Relaxed structures: In2Ga3NAs4

In In2Ga3NAs4, every Ga atom was replaced by B or Al. Each began in the structure of In2Ga3NAs4, and the atoms and the lattice relaxed within its symmetry.

In2Ga3NAs4 (R3m), unstable to distortion according to a learned potential, relaxed in PBEsol (VASP):
{"group": "R3m", "cell": {"a": 3.976, "c": 49.284}, "sites": [["As", "3a", 0, 0, 0.2567], ["As", "3a", 0, 0, 0.4392], ["As", "3a", 0, 0, 0.6566], ["As", "3a", 0, 0, 0.8476], ["Ga", "3a", 0, 0, 0.0076], ["Ga", "3a", 0, 0, 0.3894], ["Ga", "3a", 0, 0, 0.6073], ["In", "3a", 0, 0, 0.2038], ["In", "3a", 0, 0, 0.7949], ["N", "3a", 0, 0, 0.0469]]}

In2Ga3NAs4 (R3m), unstable to distortion according to a learned potential, relaxed in r2SCAN+rVV10 (VASP):
{"group": "R3m", "cell": {"a": 3.975, "c": 49.162}, "sites": [["As", "3a", 0, 0, 0.2568], ["As", "3a", 0, 0, 0.4393], ["As", "3a", 0, 0, 0.6566], ["As", "3a", 0, 0, 0.8476], ["Ga", "3a", 0, 0, 0.0074], ["Ga", "3a", 0, 0, 0.3897], ["Ga", "3a", 0, 0, 0.6072], ["In", "3a", 0, 0, 0.2037], ["In", "3a", 0, 0, 0.7948], ["N", "3a", 0, 0, 0.0469]]}

In2Ga3NAs4 (R3m), unstable to distortion according to a learned potential, relaxed in PBE (CP2K):
{"group": "R3m", "cell": {"a": 4.06, "c": 50.056}, "sites": [["As", "3a", 0, 0, 0.2566], ["As", "3a", 0, 0, 0.4396], ["As", "3a", 0, 0, 0.6566], ["As", "3a", 0, 0, 0.8478], ["Ga", "3a", 0, 0, 0.0076], ["Ga", "3a", 0, 0, 0.3896], ["Ga", "3a", 0, 0, 0.607], ["In", "3a", 0, 0, 0.2036], ["In", "3a", 0, 0, 0.7948], ["N", "3a", 0, 0, 0.0469]]}

In2B3NAs4 (R3m), unstable to distortion according to a learned potential, relaxed in r2SCAN+rVV10 (VASP):
{"group": "R3m", "cell": {"a": 3.065, "c": 59.618}, "sites": [["As", "3a", 0, 0, 0.2755], ["As", "3a", 0, 0, 0.4098], ["As", "3a", 0, 0, 0.6581], ["As", "3a", 0, 0, 0.8445], ["B", "3a", 0, 0, 0.0069], ["B", "3a", 0, 0, 0.3749], ["B", "3a", 0, 0, 0.6244], ["In", "3a", 0, 0, 0.2254], ["In", "3a", 0, 0, 0.798], ["N", "3a", 0, 0, 0.0324]]}

In2B3NAs4 (R3m), unstable to distortion according to a learned potential, relaxed in PBE (CP2K):
{"group": "R3m", "cell": {"a": 3.099, "c": 60.358}, "sites": [["As", "3a", 0, 0, 0.2759], ["As", "3a", 0, 0, 0.4095], ["As", "3a", 0, 0, 0.6584], ["As", "3a", 0, 0, 0.8446], ["B", "3a", 0, 0, 0.007], ["B", "3a", 0, 0, 0.3747], ["B", "3a", 0, 0, 0.6248], ["In", "3a", 0, 0, 0.2253], ["In", "3a", 0, 0, 0.7976], ["N", "3a", 0, 0, 0.0323]]}

In2Al3NAs4 (R3m), unstable to distortion according to a learned potential, relaxed in r2SCAN+rVV10 (VASP):
{"group": "R3m", "cell": {"a": 3.959, "c": 48.948}, "sites": [["Al", "3a", 0, 0, 0.0086], ["Al", "3a", 0, 0, 0.3894], ["Al", "3a", 0, 0, 0.6073], ["As", "3a", 0, 0, 0.2568], ["As", "3a", 0, 0, 0.4387], ["As", "3a", 0, 0, 0.6571], ["As", "3a", 0, 0, 0.8474], ["In", "3a", 0, 0, 0.2035], ["In", "3a", 0, 0, 0.7944], ["N", "3a", 0, 0, 0.0468]]}

In2Al3NAs4 (R3m), unstable to distortion according to a learned potential, relaxed in PBE (CP2K):
{"group": "R3m", "cell": {"a": 4.022, "c": 49.659}, "sites": [["Al", "3a", 0, 0, 0.0087], ["Al", "3a", 0, 0, 0.3889], ["Al", "3a", 0, 0, 0.6076], ["As", "3a", 0, 0, 0.2572], ["As", "3a", 0, 0, 0.4384], ["As", "3a", 0, 0, 0.6573], ["As", "3a", 0, 0, 0.8474], ["In", "3a", 0, 0, 0.2037], ["In", "3a", 0, 0, 0.7942], ["N", "3a", 0, 0, 0.0466]]}

In2Al3NAs4 (R3m), held on the lattice of In2Ga3NAs4, relaxed in PBEsol (VASP):
{"group": "R3m", "cell": {"a": 3.976, "c": 49.284}, "sites": [["Al", "3a", 0, 0, 0.0089], ["Al", "3a", 0, 0, 0.389], ["Al", "3a", 0, 0, 0.6073], ["As", "3a", 0, 0, 0.2567], ["As", "3a", 0, 0, 0.4387], ["As", "3a", 0, 0, 0.6572], ["As", "3a", 0, 0, 0.8473], ["In", "3a", 0, 0, 0.2035], ["In", "3a", 0, 0, 0.7944], ["N", "3a", 0, 0, 0.047]]}

In2Al3NAs4 (R3m), held on the lattice of In2Ga3NAs4, relaxed in PBE (CP2K):
{"group": "R3m", "cell": {"a": 4.06, "c": 50.058}, "sites": [["Al", "3a", 0, 0, 0.0086], ["Al", "3a", 0, 0, 0.389], ["Al", "3a", 0, 0, 0.6076], ["As", "3a", 0, 0, 0.2572], ["As", "3a", 0, 0, 0.4386], ["As", "3a", 0, 0, 0.6574], ["As", "3a", 0, 0, 0.8475], ["In", "3a", 0, 0, 0.2036], ["In", "3a", 0, 0, 0.7941], ["N", "3a", 0, 0, 0.0464]]}
